Relaxed structures: InAl3P2As2

Biaxial strain was applied to InAl3P2As2 in the (001) plane. Positive strain is tensile. Indices refer to the conventional cell of the ordered crystal (Pm). On the hexagonal axes of the simpler crystal in which Al and In aren't told apart, (001) is of the type {0001}. The atoms and the rest of the lattice relaxed, so that the only stress is the imposed one.

InAl3P2As2 (Pm), relaxed in PBE (VASP):
{"group": "Pm", "cell": {"a": 7.003, "b": 4.045, "c": 7.023, "beta": 109.35}, "sites": [["Al", "1a", 0.5042, 0, 0.5095], ["Al", "1a", 0.9976, 0, 0.992], ["Al", "1b", 0.497, 0.5, 0.9924], ["As", "1a", 0.1366, 0, 0.3621], ["As", "1b", 0.6076, 0.5, 0.3686], ["In", "1b", 0.0013, 0.5, 0.5079], ["P", "1a", 0.6252, 0, 0.8757], ["P", "1b", 0.1304, 0.5, 0.892]]}

InAl3P2As2 (Pm), relaxed in PBE+D3(BJ) (CP2K):
{"group": "Pm", "cell": {"a": 6.937, "b": 4.007, "c": 6.959, "beta": 109.33}, "sites": [["Al", "1a", 0.5044, 0, 0.5096], ["Al", "1a", 0.9973, 0, 0.9918], ["Al", "1b", 0.4972, 0.5, 0.9924], ["As", "1a", 0.137, 0, 0.3614], ["As", "1b", 0.607, 0.5, 0.3682], ["In", "1b", 0.0012, 0.5, 0.5081], ["P", "1a", 0.6252, 0, 0.8758], ["P", "1b", 0.1307, 0.5, 0.8927]]}

InAl3P2As2 (Pm), +0.8% biaxial strain in the (001) plane, relaxed in PBE (VASP):
{"group": "Pm", "cell": {"a": 7.004, "b": 4.078, "c": 7.059, "beta": 109.58}, "sites": [["Al", "1a", 0.5091, 0, 0.504], ["Al", "1a", 0.9912, 0, 0.9978], ["Al", "1b", 0.9918, 0.5, 0.4965], ["As", "1a", 0.3631, 0, 0.137], ["As", "1b", 0.3697, 0.5, 0.6079], ["In", "1b", 0.5061, 0.5, 0.0007], ["P", "1a", 0.8767, 0, 0.6256], ["P", "1b", 0.8923, 0.5, 0.1305]]}

InAl3P2As2 (Pm), +0.8% biaxial strain in the (001) plane, relaxed in PBE+D3(BJ) (CP2K):
{"group": "Pm", "cell": {"a": 6.939, "b": 4.039, "c": 6.992, "beta": 109.56}, "sites": [["Al", "1a", 0.5092, 0, 0.5042], ["Al", "1a", 0.9911, 0, 0.9976], ["Al", "1b", 0.9918, 0.5, 0.4966], ["As", "1a", 0.3626, 0, 0.1374], ["As", "1b", 0.3693, 0.5, 0.6072], ["In", "1b", 0.5061, 0.5, 0.0005], ["P", "1a", 0.877, 0, 0.6257], ["P", "1b", 0.893, 0.5, 0.1307]]}

InAl3P2As2 (Pm), +1.6% biaxial strain in the (001) plane, relaxed in PBE (VASP):
{"group": "Pm", "cell": {"a": 6.986, "b": 4.11, "c": 7.115, "beta": 109.8}, "sites": [["Al", "1a", 0.5086, 0, 0.5038], ["Al", "1a", 0.9906, 0, 0.9979], ["Al", "1b", 0.9913, 0.5, 0.496], ["As", "1a", 0.3642, 0, 0.1373], ["As", "1b", 0.3707, 0.5, 0.6083], ["In", "1b", 0.5045, 0.5, 0.0002], ["P", "1a", 0.8776, 0, 0.626], ["P", "1b", 0.8927, 0.5, 0.1306]]}

InAl3P2As2 (Pm), +1.6% biaxial strain in the (001) plane, relaxed in PBE+D3(BJ) (CP2K):
{"group": "Pm", "cell": {"a": 6.92, "b": 4.071, "c": 7.048, "beta": 109.78}, "sites": [["Al", "1a", 0.5087, 0, 0.504], ["Al", "1a", 0.9904, 0, 0.9977], ["Al", "1b", 0.9912, 0.5, 0.4961], ["As", "1a", 0.3637, 0, 0.1378], ["As", "1b", 0.3704, 0.5, 0.6075], ["In", "1b", 0.5043, 0.5, 0.9999], ["P", "1a", 0.878, 0, 0.6262], ["P", "1b", 0.8934, 0.5, 0.1309]]}

InAl3P2As2 (Pm), +2.4% biaxial strain in the (001) plane, relaxed in PBE (VASP):
{"group": "Pm", "cell": {"a": 6.968, "b": 4.143, "c": 7.171, "beta": 110.01}, "sites": [["Al", "1a", 0.5081, 0, 0.5035], ["Al", "1a", 0.99, 0, 0.998], ["Al", "1b", 0.9908, 0.5, 0.4956], ["As", "1a", 0.3652, 0, 0.1376], ["As", "1b", 0.3717, 0.5, 0.6086], ["In", "1b", 0.5029, 0.5, 0.9997], ["P", "1a", 0.8783, 0, 0.6263], ["P", "1b", 0.8931, 0.5, 0.1307]]}

InAl3P2As2 (Pm), +2.4% biaxial strain in the (001) plane, relaxed in PBE+D3(BJ) (CP2K):
{"group": "Pm", "cell": {"a": 6.901, "b": 4.103, "c": 7.103, "beta": 110.0}, "sites": [["Al", "1a", 0.5082, 0, 0.5037], ["Al", "1a", 0.9897, 0, 0.9979], ["Al", "1b", 0.9906, 0.5, 0.4956], ["As", "1a", 0.3649, 0, 0.1381], ["As", "1b", 0.3714, 0.5, 0.6079], ["In", "1b", 0.5026, 0.5, 0.9993], ["P", "1a", 0.8789, 0, 0.6265], ["P", "1b", 0.8937, 0.5, 0.131]]}

InAl3P2As2 (Pm), +2.4% biaxial strain in the (001) plane, other dimensions held, relaxed in PBE (VASP):
{"group": "Pm", "cell": {"a": 7.042, "b": 4.143, "c": 7.171, "beta": 109.78}, "sites": [["Al", "1a", 0.5082, 0, 0.5034], ["Al", "1a", 0.9912, 0, 0.9983], ["Al", "1b", 0.9916, 0.5, 0.496], ["As", "1a", 0.3645, 0, 0.1371], ["As", "1b", 0.3709, 0.5, 0.6086], ["In", "1b", 0.5045, 0.5, 0.0003], ["P", "1a", 0.877, 0, 0.6258], ["P", "1b", 0.8922, 0.5, 0.1305]]}

InAl3P2As2 (Pm), +2.4% biaxial strain in the (001) plane, other dimensions held, relaxed in PBE+D3(BJ) (CP2K):
{"group": "Pm", "cell": {"a": 6.977, "b": 4.103, "c": 7.103, "beta": 109.76}, "sites": [["Al", "1a", 0.5083, 0, 0.5036], ["Al", "1a", 0.991, 0, 0.9981], ["Al", "1b", 0.9915, 0.5, 0.4961], ["As", "1a", 0.364, 0, 0.1375], ["As", "1b", 0.3706, 0.5, 0.608], ["In", "1b", 0.5044, 0.5, 0.0001], ["P", "1a", 0.8773, 0, 0.626], ["P", "1b", 0.8929, 0.5, 0.1307]]}
